Crystal record: Eu2Cu9Mn3As7 (Pm)

The starting structure is that of Gd2Cu9Mn3P7 (P-6), with Gd replaced by Eu, and P replaced by As.

Method
VASP relaxed the atoms and the lattice in PBE+U, with PBE PAW potentials (Mn_pv, Cu, As, Eu), a 520 eV cutoff, Gaussian smearing of 0.1 eV, U = 6 eV on Eu f and 3×3×7 k-points along the computed cell's own vectors. The spins are collinear and spin–orbit coupling is left out, so no moment has an orbital part. An atom's moment is the part within a sphere round it, so the atoms' moments needn't add up to the cell's. In a test, such moments on V to Ni lay typically 0.2 to 0.4 μB from measured ordered moments. In a test, a search of spin orders like the one below ended with antiparallel spins for three in four known antiferromagnets, and with parallel ones for seven in eight ferromagnets.

Computing times, on virtual CPUs of a shared Intel Xeon server
Method | k-points | Work | Runs | Total CPU time
PBE+U (VASP) | 3×3×7 | 1 cell of 21 atoms, relaxed | 7 | 28 h
A total includes any relaxation, mostly from another method's geometry, and further runs for band edges, spin states, other properties or references, whose cells and meshes can differ.

The PBE+U formation energy is against the pure elements, each relaxed by the same method, and has no fitted corrections. In a test on known compounds, such values lay typically 0.05 eV per atom from measured enthalpies, and over 0.18 in one case of ten. It doesn't show whether the crystal is stable against other compounds.

Results
Property | Method and value
Net spin moment of the 21-atom cell | PBE+U gives 9.97 μB
Formation energy | PBE+U gives −0.294 eV/atom
Volume | PBE+U gives 16.36 Å³ per atom

In PBE+U the state given has antiparallel spins that don't cancel, and no gap or one of under 0.1 eV. Its spins started with sizes of 4 μB on Mn and 7 μB on Eu. The crystal was first relaxed from a start with the spin of Eu opposed to those of the 3d metals, and two other patterns of signs were then tried at that geometry. The lower lay 39 meV per atom of Eu or Mn below the first state, so it was relaxed in its turn and is the one given. The first had antiparallel spins that don't cancel, with a net moment of 1.38 μB for this cell. An order that wasn't tried may lie lower. The relaxation kept the symmetry of the atoms and their starting spins. Any distortions of under 0.02 Å were then averaged out. The crystal started in the space group P-6 and ended in Pm. That change may belong to this one state at 0 K, and need not be seen in a sample.

Structure
The crystal is monoclinic, Pm (No. 6), with a = 9.930 Å, b = 4.021 Å, c = 9.933 Å, β = 120.0°. These and the sites are of the conventional cell, and the computed one has 21 atoms.

Element | Site | Position | Spin moment in PBE+U (μB)
Mn | 1b | 0.1166, 1/2, 0.5523 | −3.78
Mn | 1b | 0.4553, 1/2, 0.5671 | −3.75
Mn | 1b | 0.4304, 1/2, 0.8785 | 3.74
Cu | 1a | 0.9085, 0, 0.2986 | −0.02
Cu | 1a | 0.7032, 0, 0.6106 | −0.02
Cu | 1a | 0.3900, 0, 0.0917 | 0.01
Cu | 1a | 0.1790, 0, 0.7942 | −0.01
Cu | 1a | 0.2055, 0, 0.3844 | −0.03
Cu | 1a | 0.6138, 0, 0.8202 | 0.00
Cu | 1b | 0.9637, 1/2, 0.7190 | −0.01
Cu | 1b | 0.2815, 1/2, 0.2462 | −0.02
Cu | 1b | 0.7537, 1/2, 0.0364 | 0.00
As | 1a | 0.9222, 0, 0.5531 | −0.01
As | 1a | 0.4472, 0, 0.3699 | 0.00
As | 1a | 0.6311, 0, 0.0772 | 0.00
As | 1b | 0.2249, 1/2, 0.9678 | −0.03
As | 1b | 0.0322, 1/2, 0.2580 | −0.02
As | 1b | 0.7425, 1/2, 0.7762 | 0.03
As | 1a | 0.3327, 0, 0.6652 | −0.01
Eu | 1a | 0.9995, 0, 0.0010 | 6.71
Eu | 1b | 0.6665, 1/2, 0.3324 | 6.71